Crystal record: Hg6S2Se3Te (Pm)

This crystal was derived from Cd6S2Se3Te (Pm; itself made from CdSe by substitution) by replacing Cd by Hg.

We optimised the atoms and lattice with plane-wave r2SCAN in VASP, keeping the symmetry. For comparison we relaxed it with PBEsol (VASP) and the machine-learned potential PET-MAD-S 1.6.

Computing times, on virtual CPUs of a shared Intel Xeon server
Method | k-points | One run
r2SCAN (VASP) | 4×6×3 | not given
r2SCAN (GPAW) | 4×6×3 | 22 min on 8 CPUs
PBEsol (VASP) | 4×6×3 | not given
PET-MAD-S 1.6 | n/a | under 1 s on 1 CPU
One run is the wall time to compute the 12-atom cell from scratch, at fixed geometry with those k-points, plus any analysis of its bands, orbitals and charges, which differs between methods.

The formation energy's elemental references include the S8 molecule.

Monoclinic, Pm (No. 6), with a = 7.559 Å, b = 4.366 Å, c = 10.686 Å, β = 90.1°
S 1a (0.338, 0, 0.9165), 1a (0.660, 0, 0.5756)
Se 1a (0.003, 0, 0.2551), 1b (0.168, 1/2, 0.5913), 1b (0.496, 1/2, 0.2499)
Hg 1a (0.023, 0, 0.0047), 1a (0.343, 0, 0.6725), 1a (0.665, 0, 0.3317), 1b (0.485, 1/2, 0.9997), 1b (0.818, 1/2, 0.6484), 1b (0.168, 1/2, 0.3434)
Te 1b (0.832, 1/2, 0.9113)

At 0 K, PET-MAD-S 1.6 finds no imaginary vibration in a supercell of 24 atoms.

Formation energy (eV/atom): r2SCAN gives −0.204, PBEsol gives −0.169, PET-MAD-S 1.6 gives −0.226
Volume per atom (Å³): r2SCAN gives 29.39, PBEsol gives 28.68, PET-MAD-S 1.6 gives 29.41
Bulk modulus (GPa): PET-MAD-S 1.6 gives 47

It has no band gap in r2SCAN. In GPAW, r2SCAN gives a formation energy of −0.252 eV/atom.